Relaxed structures from a DFT study of As on O's site in ZrSiO4 (I41/amd)

They can include metastable forms and reference structures, such as a clean host or a free molecule. Learned potentials proposed many of the starting structures, and made any amorphous part.

A periodic cell (AsO63Si16Zr16, charge +3), relaxed in r2SCAN:
96
Lattice="6.6226 -6.6226 5.988 6.6226 6.6226 5.988 -6.6226 -6.6226 5.988" pbc="T T T"
As 1.037 0.126 1.521
O -1.169 -1.571 2.55
O 1.249 -1.337 2.713
Si -0.074 -1.556 3.742
Zr 3.342 1.728 3.865
O 3.292 -2.866 4.137
O 3.348 -0.416 4.108
O 0.005 -2.821 4.73
O -0.068 -0.348 4.802
Zr -0.008 -4.927 5.222
Si 3.299 -1.623 5.208
O 2.085 -4.946 5.641
O -4.7 -4.985 5.742
O -2.172 -5.001 5.661
O 4.536 -5.037 5.656
O 2.109 1.629 5.719
O 4.553 1.678 5.678
O 4.518 -1.659 6.28
O 2.07 -1.612 6.267
Zr 6.495 4.684 6.519
Si 3.299 -4.971 6.721
Si -3.384 -4.894 6.69
Zr -0.02 -1.615 6.712
Zr 6.589 -1.646 6.722
Si 3.337 1.651 6.764
O -0.021 -6.147 7.111
O 6.539 -3.805 7.09
O -0.039 -3.715 7.126
O 6.641 2.792 7.14
O 6.606 0.39 7.155
O -3.764 -6.242 7.689
O 3.308 -6.185 7.799
O -3.304 -3.796 7.842
O 3.304 -3.749 7.783
O 3.351 0.434 7.831
O 3.343 2.884 7.812
Zr -3.207 -8.433 8.222
Zr 3.28 -8.271 8.227
Si -0.028 -4.94 8.196
Zr 3.286 -1.671 8.21
Si 6.605 1.589 8.236
Si 6.711 -4.624 8.448
O -1.213 -8.233 8.626
O 1.218 -8.245 8.63
O 5.378 -1.654 8.638
O -1.253 -1.597 8.606
O 1.197 -1.633 8.62
O 7.803 -1.715 8.654
O -1.269 -5.036 9.246
O 1.19 -4.967 9.272
O 5.42 -4.901 9.33
O 5.386 1.654 9.302
O 7.824 1.655 9.295
O 7.889 -4.515 9.528
Si 0.011 -8.252 9.694
Zr 3.291 -4.971 9.709
Si -0.036 -1.624 9.663
Si 6.581 -1.613 9.729
Zr 3.308 1.625 9.686
Zr 9.88 1.622 9.713
O 3.291 -9.529 10.148
O 3.314 -7.078 10.134
O 3.319 -2.89 10.117
O 9.871 -0.424 10.124
O 9.988 -2.845 10.153
O 3.228 -0.443 10.184
O -0.033 -9.483 10.745
O -0.081 -2.924 10.669
O -0.004 -7.068 10.791
O 6.504 -2.793 10.848
O -0.048 -0.441 10.79
O 6.613 -0.374 10.771
Zr -0.1 -11.505 11.052
Si 3.288 -8.298 11.211
Zr 0.014 -5.04 11.171
Si 3.281 -1.698 11.214
Si 9.884 -1.625 11.203
Zr 6.598 -4.886 11.315
O 2.066 -4.991 11.619
O 4.504 -4.96 11.647
O 2.062 -8.327 12.283
O 4.508 -8.302 12.279
O 2.071 -1.874 12.295
O 8.685 -1.653 12.282
O 4.488 -1.609 12.314
O 11.107 -1.622 12.269
Si 3.279 -5.006 12.697
Zr 6.614 -1.597 12.683
O 6.607 -6.156 13.139
O 6.604 -3.699 13.155
O 3.261 -6.212 13.774
O 3.279 -3.798 13.798
Zr 3.288 -8.274 14.197
Si 6.609 -4.938 14.191
O 5.366 -4.932 15.243
O 7.82 -4.944 15.27

A periodic cell (AsO63Si16Zr16, charge +3), relaxed in r2SCAN:
96
Lattice="6.6226 -6.6226 5.988 6.6226 6.6226 5.988 -6.6226 -6.6226 5.988" pbc="T T T"
As 0.941 0.56 1.596
O -1.17 -1.652 2.635
O 1.267 -2.044 2.744
Si 0.028 -1.748 3.739
Zr 3.323 1.715 3.763
O 3.248 -0.426 4.083
O 3.415 -2.874 4.192
O 0.066 -0.463 4.747
O -0.076 -2.899 4.873
Si 3.321 -1.617 5.224
Zr 0.03 -4.943 5.258
O -4.46 -4.702 5.512
O 2.05 1.645 5.589
O 4.487 1.673 5.623
O -2.042 -5.035 5.709
O 4.6 -5.019 5.726
O 2.127 -4.943 5.656
O 2.086 -1.648 6.292
O 4.531 -1.557 6.311
Si -3.315 -4.834 6.645
Zr 6.664 -1.568 6.615
Si 3.336 -4.962 6.748
Si 3.262 1.657 6.7
Zr 0.011 -1.667 6.764
Zr 6.595 4.755 6.761
O 6.522 -3.591 7.147
O 6.603 2.781 7.146
O 0.04 -6.165 7.168
O -0.009 -3.726 7.185
O 6.536 0.403 7.178
O -3.762 -6.144 7.644
O 3.26 -6.18 7.82
O -3.265 -3.739 7.823
O 3.302 -3.725 7.803
O 3.292 0.443 7.779
O 3.282 2.882 7.766
Zr -3.32 -8.402 8.234
Zr 3.327 -8.262 8.228
Si -0.029 -4.947 8.236
Zr 3.258 -1.647 8.218
Si 6.625 1.599 8.262
O 1.22 -8.261 8.643
O -1.225 -8.206 8.643
O 7.886 -1.479 8.586
Si 6.314 -3.78 8.745
O 5.488 -1.994 8.678
O -1.202 -1.585 8.693
O 1.22 -1.603 8.687
O 7.689 -4.904 9.025
O -1.295 -5.031 9.253
O 1.154 -4.926 9.335
O 5.288 -4.877 9.304
O 5.416 1.63 9.332
O 7.85 1.591 9.319
Si 0.002 -8.227 9.703
Zr 3.22 -4.963 9.742
Si 6.734 -1.554 9.692
Zr 3.322 1.683 9.665
Si 0.007 -1.587 9.782
Zr 9.959 1.645 9.754
O 3.425 -9.466 10.099
O 3.326 -7.04 10.143
O 9.905 -2.861 10.143
O 3.347 -0.43 10.143
O 3.281 -2.868 10.154
O 9.951 -0.429 10.166
O 6.802 -3.095 10.325
O -0.008 -9.436 10.766
O 0.015 -7.007 10.763
O -0.042 -2.876 10.789
O 6.58 -0.509 10.857
O 0.038 -0.415 10.928
Zr 0.034 -11.484 11.193
Si 3.361 -8.269 11.2
Zr -0.033 -4.958 11.216
Si 3.31 -1.649 11.225
Si 9.921 -1.647 11.232
Zr 6.546 -5.12 11.279
O 2.048 -4.982 11.679
O 4.501 -4.979 11.656
O 2.126 -8.301 12.253
O 4.561 -8.245 12.301
O 2.079 -1.682 12.307
O 4.536 -1.675 12.303
O 8.665 -1.677 12.26
O 11.136 -1.657 12.313
Si 3.284 -4.988 12.729
Zr 6.622 -1.598 12.806
O 6.597 -6.176 13.131
O 6.596 -3.727 13.067
O 3.315 -6.19 13.805
O 3.319 -3.776 13.81
Zr 3.374 -8.229 14.207
Si 6.605 -4.929 14.19
O 7.837 -4.94 15.24
O 5.404 -4.931 15.28

A periodic cell (AsO63Si16Zr16, charge +2, atomic moments summing to 0.7 μB), relaxed in r2SCAN:
96
Lattice="6.6226 -6.6226 5.988 6.6226 6.6226 5.988 -6.6226 -6.6226 5.988" pbc="T T T"
As 0.941 0.315 1.324
O -1.21 -1.594 2.606
O 1.222 -1.669 2.692
Si -0.035 -1.617 3.734
Zr 3.338 1.692 3.821
O 3.327 -2.882 4.168
O 3.268 -0.43 4.158
O -0.069 -2.84 4.797
O 0.004 -0.375 4.779
Zr -0.019 -4.92 5.246
Si 3.283 -1.646 5.234
O -2.216 -4.945 5.609
O 4.501 -5.021 5.658
O 2.062 -4.935 5.662
O 2.108 1.643 5.704
O 4.552 1.654 5.671
O -4.768 -5.171 6.006
O 2.063 -1.67 6.302
O 4.508 -1.631 6.299
Zr 6.525 4.721 6.601
Si 3.276 -4.968 6.736
Zr -0.03 -1.618 6.721
Zr 6.588 -1.604 6.723
Si 3.335 1.652 6.744
Si -3.292 -4.952 6.787
O -0.046 -6.141 7.136
O -0.052 -3.716 7.15
O 6.473 -3.678 7.118
O 6.629 2.792 7.136
O 6.633 0.413 7.163
O -3.32 -6.199 7.84
O 3.295 -6.183 7.809
O -3.302 -3.74 7.828
O 3.316 -3.747 7.795
O 3.331 0.438 7.819
O 3.347 2.878 7.807
Zr -3.283 -8.362 8.236
Zr 3.282 -8.266 8.229
Si -0.019 -4.935 8.222
Zr 3.281 -1.67 8.224
Si 6.623 1.609 8.242
Si 6.681 -4.587 8.418
O -1.233 -8.251 8.648
O 1.209 -8.236 8.638
O -1.251 -1.596 8.623
O 1.198 -1.64 8.646
O 7.803 -1.681 8.674
O 5.37 -1.604 8.658
O -1.234 -4.98 9.298
O 1.213 -4.957 9.279
O 5.414 -4.897 9.338
O 5.394 1.653 9.293
O 7.823 1.675 9.316
O 7.866 -4.499 9.509
Si -0.005 -8.247 9.701
Zr 3.304 -4.97 9.727
Si -0.037 -1.622 9.691
Si 6.578 -1.6 9.744
Zr 3.338 1.632 9.65
Zr 9.879 1.643 9.711
O 3.301 -7.08 10.14
O 3.34 -2.879 10.118
O 9.876 -0.417 10.146
O 3.24 -9.541 10.169
O 9.986 -2.848 10.16
O 3.239 -0.424 10.183
O -0.067 -2.901 10.715
O -0.017 -9.474 10.761
O -0.009 -7.05 10.789
O -0.059 -0.422 10.793
O 6.607 -0.366 10.795
O 6.501 -2.789 10.856
Zr -0.151 -11.494 11.093
Si 3.279 -8.296 11.221
Zr 0.014 -5.006 11.179
Si 3.295 -1.685 11.214
Si 9.894 -1.632 11.217
Zr 6.618 -4.901 11.302
O 2.083 -4.97 11.628
O 4.522 -4.976 11.66
O 2.057 -8.305 12.296
O 4.501 -8.272 12.285
O 2.076 -1.836 12.271
O 8.682 -1.652 12.29
O 4.498 -1.62 12.31
O 11.113 -1.622 12.29
Si 3.294 -4.985 12.711
Zr 6.592 -1.608 12.711
O 6.643 -6.161 13.156
O 6.635 -3.711 13.168
O 3.255 -6.195 13.788
O 3.301 -3.778 13.802
Zr 3.286 -8.261 14.215
Si 6.637 -4.943 14.216
O 5.376 -4.944 15.251
O 7.832 -4.94 15.331

A periodic cell (AsO63Si16Zr16, charge +2, atomic moments summing to 0.7 μB), relaxed in r2SCAN:
96
Lattice="6.6226 -6.6226 5.988 6.6226 6.6226 5.988 -6.6226 -6.6226 5.988" pbc="T T T"
As 1.002 0.204 1.387
O -1.222 -1.65 2.609
O 1.203 -1.48 2.666
Si -0.058 -1.596 3.736
Zr 3.367 1.681 3.81
O 3.303 -2.882 4.149
O 3.303 -0.438 4.15
O 0.007 -2.842 4.765
O -0.032 -0.374 4.794
Zr 0.006 -4.933 5.231
Si 3.297 -1.654 5.228
O -2.159 -4.936 5.61
O 2.094 -4.962 5.654
O 4.538 -5.026 5.652
O 2.127 1.617 5.706
O 4.572 1.65 5.673
O -4.693 -5.126 5.911
O 2.08 -1.656 6.298
O 4.527 -1.666 6.288
Zr 6.512 4.709 6.574
Si 3.311 -4.983 6.729
Zr -0.011 -1.627 6.715
Zr 6.605 -1.638 6.727
Si 3.353 1.635 6.749
Si -3.271 -4.955 6.763
O -0.022 -6.153 7.13
O -0.016 -3.726 7.139
O 6.53 -3.747 7.112
O 6.664 2.787 7.14
O 6.639 0.393 7.158
O -3.231 -6.206 7.82
O 3.332 -6.199 7.802
O -3.292 -3.752 7.824
O 3.328 -3.762 7.789
O 3.359 0.421 7.826
O 3.351 2.863 7.809
Zr -3.237 -8.369 8.229
Zr 3.287 -8.287 8.228
Si 0.006 -4.945 8.213
Zr 3.301 -1.684 8.219
Si 6.637 1.592 8.236
Si 6.712 -4.657 8.418
O -1.211 -8.27 8.646
O 1.221 -8.247 8.637
O -1.235 -1.617 8.611
O 1.216 -1.648 8.639
O 5.391 -1.638 8.649
O 7.82 -1.695 8.667
O -1.204 -4.981 9.297
O 1.235 -4.976 9.274
O 5.434 -4.905 9.341
O 5.41 1.645 9.29
O 7.844 1.65 9.307
O 7.886 -4.539 9.516
Si 0.014 -8.263 9.705
Zr 3.323 -4.985 9.722
Si -0.021 -1.637 9.678
Si 6.596 -1.617 9.739
Zr 3.347 1.618 9.678
Zr 9.906 1.628 9.709
O 3.317 -7.091 10.139
O 3.352 -2.896 10.109
O 9.896 -0.433 10.137
O 3.248 -9.548 10.162
O 9.99 -2.863 10.153
O 3.26 -0.448 10.19
O -0.05 -2.915 10.704
O 0.001 -9.493 10.761
O 0.004 -7.068 10.792
O -0.05 -0.441 10.783
O 6.619 -0.381 10.786
O 6.53 -2.803 10.852
Zr -0.097 -11.519 11.089
Si 3.291 -8.309 11.217
Zr 0.036 -5.026 11.179
Si 3.312 -1.712 11.217
Si 9.898 -1.646 11.207
Zr 6.634 -4.904 11.309
O 2.099 -4.988 11.626
O 4.536 -4.973 11.657
O 2.072 -8.312 12.294
O 4.521 -8.302 12.274
O 2.101 -1.885 12.282
O 4.522 -1.65 12.305
O 8.692 -1.659 12.285
O 11.117 -1.643 12.279
Si 3.31 -4.994 12.709
Zr 6.613 -1.612 12.702
O 6.65 -6.172 13.155
O 6.653 -3.716 13.166
O 3.283 -6.207 13.782
O 3.313 -3.788 13.806
Zr 3.301 -8.278 14.206
Si 6.648 -4.952 14.209
O 7.848 -4.957 15.313
O 5.397 -4.946 15.252

A periodic cell (AsO63Si16Zr16, charge +1), relaxed in r2SCAN:
96
Lattice="6.6226 -6.6226 5.988 6.6226 6.6226 5.988 -6.6226 -6.6226 5.988" pbc="T T T"
As 1.016 0.274 1.382
O -1.245 -1.621 2.629
O 1.174 -1.92 2.698
Si -0.048 -1.684 3.734
Zr 3.357 1.686 3.786
O 3.203 -0.431 4.133
O 3.331 -2.876 4.16
O 0.033 -0.409 4.749
O -0.118 -2.869 4.84
Zr 0.001 -4.942 5.244
Si 3.269 -1.646 5.218
O -2.178 -4.903 5.572
O 4.524 -5.016 5.656
O 2.083 -4.944 5.657
O 2.113 1.632 5.697
O 4.552 1.628 5.657
O -4.685 -5.221 6.026
O 2.06 -1.683 6.299
O 4.502 -1.611 6.277
Zr 6.535 4.737 6.623
Si 3.299 -4.975 6.729
Zr -0.032 -1.634 6.718
Zr 6.589 -1.619 6.714
Si 3.34 1.64 6.734
Si -3.204 -4.977 6.801
O -0.018 -6.155 7.146
O 6.502 -3.669 7.126
O 6.61 2.772 7.112
O -0.029 -3.731 7.159
O 6.659 0.399 7.159
O 3.312 -6.192 7.801
O 3.33 -3.753 7.785
O -3.312 -3.734 7.816
O 3.334 0.428 7.813
O 3.348 2.867 7.799
O -2.91 -6.157 7.853
Zr -3.35 -8.291 8.208
Zr 3.272 -8.275 8.228
Si 0.006 -4.947 8.232
Zr 3.29 -1.678 8.211
Si 6.643 1.604 8.231
Si 6.696 -4.636 8.391
O -1.251 -8.302 8.649
O 1.195 -8.255 8.641
O 1.205 -1.656 8.647
O -1.244 -1.618 8.623
O 7.81 -1.671 8.684
O 5.376 -1.612 8.65
O 1.247 -4.978 9.279
O -1.178 -4.924 9.341
O 5.424 -4.909 9.332
O 5.409 1.638 9.275
O 7.839 1.666 9.312
O 7.857 -4.475 9.519
Si -0.026 -8.283 9.704
Zr 3.329 -4.982 9.724
Si -0.03 -1.645 9.694
Si 6.578 -1.614 9.746
Zr 3.357 1.629 9.654
Zr 9.915 1.663 9.703
O 3.295 -7.085 10.14
O 3.361 -2.891 10.093
O 9.89 -0.417 10.147
O 3.228 -9.543 10.167
O 9.986 -2.851 10.156
O 3.251 -0.439 10.173
O -0.05 -2.908 10.729
O -0.004 -9.503 10.773
O -0.024 -7.067 10.778
O -0.05 -0.447 10.795
O 6.597 -0.379 10.796
O 6.492 -2.796 10.865
Zr -0.1 -11.552 11.155
Si 3.275 -8.3 11.22
Zr 0.032 -5.009 11.186
Si 3.301 -1.707 11.198
Si 9.893 -1.634 11.216
Zr 6.637 -4.916 11.283
O 2.105 -4.967 11.629
O 4.54 -4.985 11.656
O 2.082 -1.899 12.236
O 2.057 -8.295 12.298
O 4.498 -8.267 12.286
O 8.678 -1.654 12.288
O 4.496 -1.632 12.295
O 11.11 -1.635 12.291
Si 3.316 -4.968 12.715
Zr 6.574 -1.626 12.723
O 6.659 -6.18 13.155
O 6.655 -3.736 13.172
O 3.273 -6.185 13.789
O 3.342 -3.762 13.802
Zr 3.282 -8.258 14.217
Si 6.652 -4.966 14.228
O 5.404 -4.978 15.271
O 7.854 -4.965 15.342

A periodic cell (AsO63Si16Zr16, atomic moments summing to 0.6 μB), relaxed in r2SCAN:
96
Lattice="6.6226 -6.6226 5.988 6.6226 6.6226 5.988 -6.6226 -6.6226 5.988" pbc="T T T"
O -1.256 -1.897 2.695
O 1.245 -1.908 2.706
Si -0.008 -1.713 3.715
Zr 3.303 1.649 3.765
O 3.35 -2.901 4.179
O 3.275 -0.455 4.154
O -0.009 -0.422 4.72
O -0.014 -2.882 4.863
Si 3.305 -1.671 5.234
Zr -0.01 -4.96 5.274
O 4.529 -4.955 5.645
O -4.543 -4.945 5.641
O -2.107 -4.998 5.691
O 2.092 -4.996 5.691
O 2.096 1.598 5.703
O 4.536 1.623 5.67
O 2.083 -1.672 6.298
O 4.522 -1.643 6.308
Zr 6.606 4.611 6.62
Si -3.347 -4.981 6.74
Si 3.331 -4.982 6.741
Zr -0.011 -1.674 6.706
Zr 6.613 -1.63 6.704
Si 3.322 1.616 6.755
O 6.627 2.695 7.145
O -0.009 -6.195 7.161
O -0.008 -3.762 7.178
O 6.604 -3.585 7.18
O 6.607 0.356 7.195
As 6.649 -6.326 7.329
O -3.422 -6.2 7.819
O 3.399 -6.201 7.819
O -3.33 -3.764 7.811
O 3.311 -3.764 7.812
O 3.342 0.404 7.828
O 3.304 2.84 7.817
Zr -3.345 -8.322 8.233
Zr 3.323 -8.318 8.24
Si -0.01 -4.986 8.236
Zr 3.305 -1.677 8.237
Si 6.616 1.547 8.283
Si 6.613 -4.544 8.456
O -1.236 -8.286 8.644
O 1.215 -8.281 8.646
O -1.235 -1.699 8.611
O 1.213 -1.695 8.614
O 5.386 -1.652 8.704
O 7.837 -1.65 8.702
O -1.239 -5.022 9.292
O 1.219 -5.022 9.293
O 5.394 1.621 9.332
O 7.835 1.61 9.336
O 5.369 -4.622 9.468
O 7.858 -4.61 9.472
Si -0.011 -8.301 9.7
Si -0.012 -1.701 9.672
Zr 3.305 1.635 9.743
Zr 9.926 1.636 9.741
Zr 3.302 -4.973 9.753
Si 6.612 -1.62 9.766
O 3.332 -7.076 10.144
O 3.258 -9.523 10.165
O 3.26 -2.892 10.158
O 9.961 -2.89 10.156
O 3.273 -0.453 10.171
O 9.951 -0.451 10.169
O -0.011 -2.988 10.695
O -0.015 -0.507 10.735
O -0.009 -9.5 10.776
O -0.014 -7.078 10.771
O 6.611 -0.399 10.825
O 6.612 -2.808 10.886
Zr -0.008 -11.581 11.139
Si 3.298 -8.293 11.222
Zr -0.009 -5.063 11.193
Si 3.289 -1.679 11.23
Si 9.931 -1.677 11.227
Zr 6.612 -4.943 11.296
O 2.07 -5.01 11.656
O 4.508 -5.019 11.692
O 2.079 -8.267 12.294
O 4.519 -8.296 12.286
O 2.067 -1.75 12.293
O 4.503 -1.654 12.307
O 8.721 -1.652 12.308
O 11.151 -1.748 12.292
Si 3.283 -5.007 12.743
Zr 6.61 -1.646 12.726
O 6.613 -6.215 13.128
O 6.617 -3.764 13.162
O 3.263 -6.22 13.815
O 3.295 -3.785 13.806
Zr 3.299 -8.299 14.222
Si 6.613 -5.006 14.206
O 5.383 -5.011 15.255
O 7.844 -5.013 15.255

A periodic cell (AsO63Si16Zr16, charge -1), relaxed in r2SCAN:
96
Lattice="6.6226 -6.6226 5.988 6.6226 6.6226 5.988 -6.6226 -6.6226 5.988" pbc="T T T"
O 1.237 -1.762 2.66
O -1.267 -2.016 2.771
Si -0.003 -1.678 3.711
Zr 3.307 1.675 3.758
O 3.3 -2.833 4.134
O 3.321 -0.41 4.17
O -0.026 -0.407 4.742
O 0.079 -2.85 4.855
Si 3.326 -1.637 5.232
Zr -0.024 -4.933 5.264
O 4.419 -4.768 5.567
O -4.56 -4.968 5.65
O -2.12 -4.948 5.685
O 2.046 -4.927 5.675
O 2.104 1.65 5.702
O 4.538 1.668 5.672
O 2.112 -1.626 6.303
O 4.547 -1.649 6.303
Zr 6.718 4.731 6.637
Si -3.359 -4.956 6.738
Si 3.283 -4.94 6.728
Zr 0.014 -1.649 6.705
Zr 6.639 -1.621 6.719
Si 3.325 1.658 6.756
O 6.636 2.754 7.139
O -0.01 -6.17 7.175
O -0.01 -3.733 7.179
O 6.758 -3.576 7.22
O 6.597 0.397 7.18
As 5.962 -6.299 7.315
O -3.358 -6.17 7.82
O 3.144 -6.159 7.8
O -3.342 -3.728 7.795
O 3.326 -3.734 7.816
O 3.353 0.429 7.812
O 3.277 2.861 7.84
Zr -3.314 -8.268 8.233
Zr 3.37 -8.284 8.219
Si -0.001 -4.953 8.243
Zr 3.334 -1.645 8.233
Si 6.601 1.596 8.265
Si 6.619 -4.664 8.403
O -1.212 -1.671 8.628
O 1.24 -1.673 8.608
O -1.211 -8.275 8.658
O 1.243 -8.28 8.652
O 5.417 -1.64 8.699
O 7.871 -1.571 8.695
O -1.231 -4.975 9.3
O 1.217 -4.959 9.315
O 5.383 1.648 9.327
O 7.823 1.642 9.317
O 7.867 -4.764 9.429
O 5.416 -4.522 9.51
Si 0.02 -8.289 9.715
Zr 3.322 -4.942 9.74
Si 0.023 -1.672 9.68
Zr 3.287 1.674 9.744
Zr 9.907 1.682 9.737
Si 6.649 -1.603 9.759
O 3.395 -7.044 10.128
O 9.921 -2.862 10.12
O 3.231 -9.494 10.18
O 3.276 -2.86 10.16
O 3.328 -0.423 10.156
O 10 -0.421 10.195
O 0.035 -2.941 10.707
O 0.05 -0.472 10.739
O 0.011 -9.483 10.802
O 0.013 -7.051 10.769
O 6.616 -0.378 10.82
O 6.715 -2.783 10.88
Zr -0.042 -11.588 11.203
Si 3.324 -8.255 11.217
Zr -0.002 -5.012 11.205
Si 9.957 -1.676 11.226
Si 3.354 -1.643 11.222
Zr 6.624 -4.913 11.281
O 2.09 -4.989 11.645
O 4.523 -4.99 11.697
O 4.544 -8.284 12.284
O 2.108 -8.194 12.29
O 11.16 -1.885 12.279
O 2.14 -1.669 12.292
O 4.564 -1.643 12.298
O 8.741 -1.627 12.301
Si 3.294 -4.976 12.74
Zr 6.66 -1.625 12.738
O 6.616 -6.193 13.137
O 6.621 -3.742 13.167
O 3.292 -6.185 13.819
O 3.29 -3.744 13.794
Zr 3.319 -8.266 14.222
Si 6.618 -4.982 14.218
O 5.391 -4.975 15.273
O 7.849 -5.004 15.261

A periodic cell (AsO63Si16Zr16, charge -1), relaxed in r2SCAN:
96
Lattice="6.6226 -6.6226 5.988 6.6226 6.6226 5.988 -6.6226 -6.6226 5.988" pbc="T T T"
O -1.257 -1.866 2.688
O 1.263 -1.929 2.723
Si -0.003 -1.679 3.696
Zr 3.292 1.683 3.738
O 3.261 -0.416 4.133
O 3.364 -2.859 4.16
O 0 -0.389 4.706
O -0.025 -2.843 4.859
Si 3.306 -1.63 5.213
Zr -0.002 -4.921 5.253
O 4.507 -4.902 5.605
O -4.489 -4.847 5.582
O 4.529 1.651 5.648
O -2.082 -4.956 5.672
O 2.085 -4.955 5.676
O 2.095 1.634 5.69
O 2.085 -1.641 6.277
O 4.521 -1.59 6.289
Zr 6.595 4.705 6.603
Si -3.33 -4.941 6.713
Si 3.332 -4.947 6.72
Zr -0.009 -1.635 6.685
Zr 6.613 -1.593 6.693
Si 3.321 1.65 6.737
O 6.613 2.75 7.119
O -0.002 -6.158 7.153
O -0.006 -3.723 7.166
O 6.572 -3.534 7.188
O 6.619 0.403 7.177
As 6.798 -6.282 7.307
O -3.338 -6.163 7.79
O 3.361 -6.163 7.801
O -3.334 -3.728 7.793
O 3.324 -3.726 7.787
O 3.341 0.437 7.81
O 3.301 2.873 7.799
Zr -3.357 -8.286 8.205
Zr 3.337 -8.277 8.212
Si -0.008 -4.947 8.225
Zr 3.309 -1.641 8.217
Si 6.62 1.606 8.256
Si 6.613 -4.563 8.421
O -1.235 -8.252 8.633
O 1.219 -8.251 8.636
O -1.236 -1.659 8.59
O 1.216 -1.664 8.593
O 5.382 -1.591 8.691
O 7.837 -1.608 8.688
O -1.235 -4.975 9.281
O 1.222 -4.972 9.281
O 5.399 1.66 9.311
O 7.841 1.66 9.312
O 5.375 -4.601 9.463
O 7.843 -4.538 9.485
Si -0.009 -8.269 9.692
Zr 3.313 -4.941 9.729
Si -0.011 -1.668 9.651
Si 6.61 -1.579 9.749
Zr 3.305 1.679 9.725
Zr 9.936 1.675 9.728
O 3.276 -9.472 10.133
O 3.334 -7.035 10.13
O 3.289 -2.858 10.12
O 9.954 -2.856 10.13
O 3.267 -0.421 10.163
O 9.942 -0.42 10.152
O -0.018 -2.946 10.668
O -0.014 -0.471 10.707
O -0.009 -9.461 10.773
O -0.008 -7.035 10.755
O 6.62 -0.356 10.807
O 6.597 -2.757 10.878
Zr -0.001 -11.566 11.156
Si 3.301 -8.255 11.202
Zr -0.009 -5.004 11.186
Si 3.303 -1.66 11.21
Si 9.915 -1.649 11.208
Zr 6.613 -4.894 11.274
O 2.077 -4.967 11.639
O 4.511 -4.987 11.677
O 4.518 -8.257 12.27
O 2.083 -8.235 12.275
O 2.102 -1.8 12.274
O 11.121 -1.74 12.275
O 4.521 -1.617 12.282
O 8.701 -1.621 12.283
Si 3.287 -4.973 12.728
Zr 6.608 -1.607 12.721
O 6.617 -6.179 13.112
O 6.615 -3.73 13.151
O 3.259 -6.19 13.794
O 3.323 -3.758 13.798
Zr 3.295 -8.264 14.206
Si 6.616 -4.972 14.198
O 5.381 -4.991 15.236
O 7.851 -4.98 15.238

A periodic cell (AsO63Si16Zr16, charge +3), relaxed in r2SCAN:
96
Lattice="6.6226 -6.6226 5.988 6.6226 6.6226 5.988 -6.6226 -6.6226 5.988" pbc="T T T"
O 1.164 -1.68 2.655
O -1.274 -2.07 2.76
Si -0.036 -1.771 3.757
Zr 3.4 1.632 3.771
O 3.196 -2.867 4.133
O 3.288 -0.444 4.173
O -0.072 -0.484 4.763
O 0.067 -2.921 4.894
Si 3.256 -1.669 5.234
Zr -0.036 -4.966 5.279
O 4.456 -4.735 5.533
O 2.04 -5.058 5.728
O -4.605 -5.045 5.746
O -2.131 -4.966 5.676
O 2.115 1.617 5.684
O 4.569 1.616 5.71
O 4.491 -1.7 6.286
O 2.054 -1.646 6.333
Zr 6.574 -1.591 6.627
Si 3.312 -4.859 6.667
Si -3.341 -4.985 6.766
Zr -0.017 -1.692 6.783
Si 3.331 1.61 6.758
Zr 6.644 4.733 6.78
O -0.04 -6.189 7.187
O 0.005 -3.75 7.205
O 6.721 -3.614 7.164
O 6.703 0.378 7.198
O 6.638 2.758 7.161
As 5.684 -6.082 7.618
O 3.758 -6.163 7.672
O -3.264 -6.204 7.837
O 3.259 -3.76 7.843
O -3.31 -3.748 7.822
O 3.301 0.41 7.837
O 3.294 2.822 7.839
Zr -3.333 -8.285 8.246
Zr 3.242 -1.629 8.238
Zr 3.312 -8.424 8.259
Si 0.025 -4.972 8.256
Si 6.616 1.577 8.28
O 5.354 -1.511 8.606
O -1.226 -8.285 8.66
O 1.219 -8.231 8.66
O 7.747 -2.03 8.7
O -1.224 -1.629 8.706
O 1.196 -1.607 8.715
Si 6.941 -3.79 8.764
O 5.552 -4.915 9.05
O 1.291 -5.051 9.272
O 7.952 -4.903 9.319
O 5.39 1.57 9.336
O -1.161 -4.949 9.353
O 7.824 1.608 9.352
Si -0.008 -8.251 9.72
Si 6.501 -1.577 9.716
Zr 9.919 1.661 9.683
Zr 3.295 -4.932 9.774
Si -0.014 -1.611 9.804
Zr 3.282 1.622 9.777
O 3.37 -7.073 10.092
O 3.2 -9.522 10.2
O 3.331 -2.884 10.162
O 9.96 -2.895 10.176
O 3.293 -0.452 10.184
O 9.893 -0.455 10.16
O 6.446 -3.113 10.357
O 0.002 -9.459 10.784
O -0.021 -7.031 10.78
O 0.036 -2.899 10.81
O 6.658 -0.527 10.875
O -0.048 -0.436 10.947
Zr -0.039 -11.505 11.211
Si 3.294 -8.264 11.232
Zr 0.028 -4.984 11.232
Si 9.931 -1.674 11.242
Zr 6.691 -5.139 11.295
Si 3.318 -1.67 11.251
O 2.129 -4.977 11.632
O 4.567 -4.998 11.598
O 4.531 -8.294 12.299
O 2.086 -8.202 12.321
O 2.101 -1.675 12.331
O 4.574 -1.703 12.278
O 8.706 -1.696 12.321
O 11.159 -1.703 12.328
Si 3.354 -4.988 12.708
Zr 6.616 -1.622 12.824
O 6.652 -3.75 13.085
O 6.637 -6.2 13.151
O 3.328 -6.203 13.787
O 3.329 -3.762 13.772
Zr 3.362 -8.295 14.227
Si 6.635 -4.951 14.207
O 5.403 -4.954 15.259
O 7.835 -4.964 15.298
